Relaxed structures: PbNbO3

The amount of In in PbNbO3 was varied, by putting it in place of one Pb atom in cells of 35 and 20 atoms. In each cell the atoms and the lattice relaxed.

In substituting for Pb in PbNbO3 (Pm-3m), 14.3% In, relaxed in r2SCAN (VASP):
{"group": "R-3", "cell": {"a": 15.166, "c": 7.03}, "sites": [["In", "3a", 0, 0, 0], ["Nb", "3b", 0, 0, 0.5], ["Nb", "18f", 0.0474, 0.2379, 0.1663], ["O", "9e", 0, 0.5, 0], ["O", "18f", 0.0246, 0.1214, 0.3388], ["O", "18f", 0.0252, 0.6206, 0.3285], ["O", "18f", 0.0741, 0.8543, 0.9977], ["Pb", "18f", 0.0498, 0.2384, 0.6609]]}

In substituting for Pb in PbNbO3 (Pm-3m), 14.3% In, relaxed in PBEsol (VASP):
{"group": "R-3", "cell": {"a": 15.086, "c": 6.995}, "sites": [["In", "3a", 0, 0, 0], ["Nb", "3b", 0, 0, 0.5], ["Nb", "18f", 0.0475, 0.2381, 0.1665], ["O", "9e", 0, 0.5, 0], ["O", "18f", 0.0242, 0.1211, 0.3385], ["O", "18f", 0.0247, 0.6201, 0.3302], ["O", "18f", 0.0736, 0.8544, 0.9985], ["Pb", "18f", 0.0491, 0.2378, 0.664]]}

In substituting for Pb in PbNbO3 (Pm-3m), 25% In, relaxed in r2SCAN (VASP):
{"group": "Im-3m", "cell": {"a": 8.106}, "sites": [["In", "2a", 0, 0, 0], ["Nb", "8c", 0.25, 0.25, 0.25], ["O", "24h", 0, 0.254, 0.254], ["Pb", "6b", 0, 0, 0.5]]}

In substituting for Pb in PbNbO3 (Pm-3m), 25% In, relaxed in PBEsol (VASP):
{"group": "Im-3m", "cell": {"a": 8.064}, "sites": [["In", "2a", 0, 0, 0], ["Nb", "8c", 0.25, 0.25, 0.25], ["O", "24h", 0, 0.2538, 0.2538], ["Pb", "6b", 0, 0, 0.5]]}
